Relaxed structures: InP

In strained InP, one In atom in 16 was replaced by Sn or Pb. All runs used one cell of 32 atoms, in which the atoms and the lattice normal to the strained plane relaxed.

InP (I-4m2), under -0.5% of biaxial strain in the (001) plane, relaxed in PBE (VASP):
{"group": "I-4m2", "cell": {"a": 4.192, "c": 5.986}, "sites": [["In", "2a", 0, 0, 0], ["P", "2c", 0, 0.5, 0.25]]}

Sn substituting for In in InP (I-4m2), under -0.5% of biaxial strain in the (001) plane, 1 in 16, relaxed in PBE (VASP):
{"group": "I-42m", "cell": {"a": 11.858, "c": 12.074}, "sites": [["In", "2b", 0, 0, 0.5], ["In", "4c", 0, 0.5, 0], ["In", "8i", 0.2494, 0.2494, 0.5023], ["In", "16j", 0.0022, 0.2506, 0.2505], ["P", "8i", 0.1248, 0.1248, 0.8754], ["P", "8i", 0.1255, 0.1255, 0.3757], ["P", "16j", 0.1244, 0.3746, 0.6253], ["Sn", "2a", 0, 0, 0]]}

Pb substituting for In in InP (I-4m2), under -0.5% of biaxial strain in the (001) plane, 1 in 16, spin-polarized, relaxed in PBE (VASP):
{"group": "I-42m", "cell": {"a": 11.858, "c": 12.117}, "sites": [["In", "2b", 0, 0, 0.5], ["In", "4c", 0, 0.5, 0], ["In", "8i", 0.2482, 0.2482, 0.5005], ["In", "16j", 0.0004, 0.252, 0.2521], ["P", "8i", 0.1243, 0.1243, 0.3748], ["P", "8i", 0.1314, 0.1314, 0.8685], ["P", "16j", 0.124, 0.3746, 0.1242], ["Pb", "2a", 0, 0, 0]]}
